Relaxed structures: HfSnSe4

In a sheet of HfSnSe4, a fraction x of the Se atoms was replaced by S. Every composition used one cell of 12 atoms with 8 of these sites, and the atoms and the in-plane lattice relaxed.

A sheet of HfSnSe4, relaxed in RPBE (VASP):
12
Lattice="0 -7.6575 0 6.8009 3.8288 0 0 0 16.1695" pbc="T T F"
Se 2.259 -3.829 6.494
Se 5.563 -1.914 6.497
Se 2.259 0 6.494
Se 5.563 1.914 6.497
Hf 3.322 -5.743 8.084
Sn 6.722 -3.829 8.084
Hf 3.322 -1.914 8.084
Sn 6.722 0 8.084
Se 1.081 -5.743 9.671
Se 4.385 -3.829 9.675
Se 1.081 -1.914 9.671
Se 4.385 0 9.675

A sheet of HfSnSe4, relaxed in PBE (CP2K):
12
Lattice="0 -7.6083 0 6.7381 3.8041 0 0 0 16.1695" pbc="T T F"
Se 2.249 -3.804 6.487
Se 5.502 -1.902 6.488
Se 2.249 0 6.487
Se 5.502 1.902 6.488
Hf 3.291 -5.706 8.084
Sn 6.66 -3.804 8.084
Hf 3.291 -1.902 8.084
Sn 6.66 0 8.084
Se 1.081 -5.706 9.681
Se 4.334 -3.804 9.681
Se 1.081 -1.902 9.681
Se 4.334 0 9.681

A sheet of Hf2Sn2Se5S3, relaxed in PBEsol (GPAW):
12
Lattice="0.0063 -7.3586 0 6.522 3.6737 0 0 0 16.1468" pbc="T T F"
Se 2.168 -3.683 6.484
Se 5.345 -1.857 6.461
Se 5.293 1.835 6.493
S 2.204 0 6.682
Sn 6.482 -3.694 8.028
Sn 6.463 -0.001 8.032
Hf 3.206 -1.837 8.111
Hf 3.139 -5.512 8.191
S 0.983 -5.525 9.509
S 4.242 -3.673 9.503
Se 1.004 -1.837 9.674
Se 4.266 -0.008 9.713

A sheet of Hf2Sn2Se5S3, relaxed in PBE (CP2K):
12
Lattice="-0.0039 -7.499 0 6.6418 3.753 0 0 0 16.1468" pbc="T T F"
Se 5.428 -1.876 6.448
Se 2.211 -3.747 6.472
Se 5.378 1.876 6.471
S 2.277 -0.002 6.677
Sn 6.609 -3.757 7.997
Sn 6.572 0.016 8.046
Hf 3.262 -1.883 8.118
Hf 3.182 -5.611 8.193
S 1.021 -5.642 9.523
S 4.249 -3.743 9.513
Se 1.028 -1.848 9.696
Se 4.328 -0.007 9.726

A sheet of HfSnSe2S2, relaxed in PBEsol (GPAW):
12
Lattice="-0.0125 -7.3258 0 6.4845 3.6739 0 0 0 16.1261" pbc="T T F"
Se 2.116 -3.666 6.434
Se 5.328 1.851 6.444
S 5.299 -1.822 6.638
S 2.153 0.017 6.638
Hf 3.155 -5.489 8.063
Sn 6.397 -3.652 8.063
Hf 3.161 -1.826 8.063
Sn 6.403 0.011 8.063
S 4.17 -3.669 9.488
S 1.023 -1.83 9.488
Se 0.994 -5.503 9.682
Se 4.207 0.014 9.692

A sheet of HfSnSe2S2, relaxed in RPBE (VASP):
12
Lattice="0.0021 -7.5298 0 6.6401 3.763 0 0 0 16.1261" pbc="T T F"
Se 2.18 -3.779 6.43
Se 5.47 1.895 6.436
S 5.438 -1.889 6.641
S 2.233 0.011 6.646
Hf 3.245 -5.648 8.063
Sn 6.565 -3.767 8.063
Hf 3.244 -1.883 8.063
Sn 6.564 -0.002 8.063
S 4.256 -3.778 9.48
S 1.051 -1.878 9.485
Se 1.019 -5.662 9.69
Se 4.308 0.012 9.696

A sheet of HfSnSe2S2, relaxed in PBE (CP2K):
12
Lattice="-0.0071 -7.4617 0 6.5926 3.7371 0 0 0 16.1261" pbc="T T F"
Se 2.163 -3.74 6.421
Se 5.408 1.889 6.425
S 5.364 -1.864 6.622
S 2.232 0.017 6.634
Hf 3.213 -5.593 8.063
Sn 6.509 -3.725 8.063
Hf 3.217 -1.862 8.063
Sn 6.513 0.006 8.063
S 4.201 -3.741 9.492
S 1.069 -1.861 9.504
Se 1.025 -5.614 9.701
Se 4.27 0.015 9.705

A sheet of HfSnSeS3, relaxed in PBEsol (GPAW):
12
Lattice="0 -7.2563 0 6.4047 3.6281 0 0 0 16.0847" pbc="T T F"
Se 2.088 -3.628 6.395
S 5.248 -1.82 6.595
S 2.12 0 6.594
S 5.248 1.82 6.595
Hf 3.128 -5.442 8.042
Sn 6.331 -3.628 8.042
Hf 3.128 -1.814 8.042
Sn 6.331 0 8.042
S 1.009 -5.448 9.49
S 4.137 -3.628 9.491
S 1.009 -1.808 9.49
Se 4.169 0 9.69

A sheet of HfSnSeS3, relaxed in PBE (CP2K):
12
Lattice="0 -7.3975 0 6.4988 3.6988 0 0 0 16.0847" pbc="T T F"
Se 2.122 -3.699 6.383
S 5.303 -1.864 6.577
S 2.191 0 6.589
S 5.303 1.864 6.577
Hf 3.174 -5.548 8.042
Sn 6.424 -3.699 8.042
Hf 3.174 -1.849 8.042
Sn 6.424 0 8.042
S 1.046 -5.563 9.508
S 4.157 -3.699 9.495
S 1.046 -1.835 9.508
Se 4.227 0 9.702

A sheet of HfSnS4, relaxed in RPBE (VASP):
12
Lattice="0 -7.3857 0 6.4974 3.6929 0 0 0 16.0432" pbc="T T F"
S 2.148 -3.693 6.561
S 5.348 -1.846 6.556
S 2.148 0 6.561
S 5.348 1.846 6.556
Hf 3.174 -5.539 8.022
Sn 6.422 -3.693 8.022
Hf 3.174 -1.846 8.022
Sn 6.422 0 8.022
S 0.999 -5.539 9.487
S 4.199 -3.693 9.482
S 0.999 -1.846 9.487
S 4.199 0 9.482

A sheet of HfSnS4, relaxed in PBE (CP2K):
12
Lattice="0 -7.337 0 6.4435 3.6685 0 0 0 16.0432" pbc="T T F"
S 5.29 -1.834 6.543
S 5.29 1.834 6.543
S 2.151 -3.668 6.553
S 2.151 0 6.553
Hf 3.147 -5.503 8.022
Sn 6.369 -3.668 8.022
Hf 3.147 -1.834 8.022
Sn 6.369 0 8.022
S 1.004 -5.503 9.5
S 4.144 -3.668 9.491
S 1.004 -1.834 9.5
S 4.144 0 9.491
